Relaxed structures: Cd2ZnSTe2

Films of Cd2ZnSTe2 with (010) faces were cut to different thicknesses. Each has the bulk's composition, and bare surfaces. Indices refer to the conventional cell of the ordered crystal (Imm2). The in-plane lattice was held at the bulk's, and all atoms relaxed.

The (010) surface of Cd2ZnSTe2 (Imm2), 4.3 Å film, relaxed in LDA (Quantum ESPRESSO):
12
Lattice="4.2511 0 0 0 18.1568 0 0 0 15.158" pbc="T T F"
Te 0 9.942 5.585
Te 0 17.043 5.646
Cd 2.126 15.488 6.292
Zn 0 12.3 6.514
S 2.126 13.172 6.946
Cd 2.126 9.221 7.123
Cd 0 0.143 8.035
S 0 4.094 8.212
Zn 2.126 3.221 8.644
Cd 0 6.41 8.866
Te 2.126 7.965 9.512
Te 2.126 0.863 9.573

The (010) surface of Cd2ZnSTe2 (Imm2), 6.5 Å film, relaxed in LDA (Quantum ESPRESSO):
18
Lattice="4.2511 0 0 0 18.1568 0 0 0 17.316" pbc="T T F"
Te 0 16.531 6.185
Te 0 11.002 6.292
S 0 4.28 6.508
Zn 2.126 3.397 6.957
Cd 2.126 9.472 6.95
Cd 2.126 15.075 6.993
Te 2.126 1.463 8.658
Cd 0 5.545 8.658
Te 2.126 7.339 8.658
Zn 0 12.093 8.658
S 2.126 13.267 8.658
Cd 0 17.807 8.658
Cd 2.126 15.075 10.323
Zn 2.126 3.397 10.359
Cd 2.126 9.472 10.366
S 0 4.28 10.808
Te 0 11.002 11.024
Te 0 16.531 11.131

The (010) surface of Cd2ZnSTe2 (Imm2), 8.6 Å film, relaxed in LDA (Quantum ESPRESSO):
24
Lattice="4.2511 0 0 0 18.1568 0 0 0 19.474" pbc="T T F"
Te 0 16.187 6.141
S 0 4.35 6.326
Te 0 11.208 6.441
Zn 2.126 3.504 6.833
Cd 2.126 9.7 7.179
Cd 2.126 14.947 7.283
Cd 0 17.928 8.254
Cd 0 5.741 8.371
Te 2.126 1.539 8.494
Te 2.126 7.475 8.731
Zn 0 12.154 8.842
S 2.126 13.284 9.072
S 0 4.206 10.402
Zn 2.126 3.075 10.632
Te 0 16.554 10.743
Te 0 10.618 10.98
Cd 2.126 14.82 11.103
Cd 2.126 8.85 11.22
Cd 0 5.869 12.191
Cd 0 0.621 12.295
Zn 0 12.583 12.641
Te 2.126 2.13 13.033
S 2.126 13.429 13.148
Te 2.126 7.108 13.333
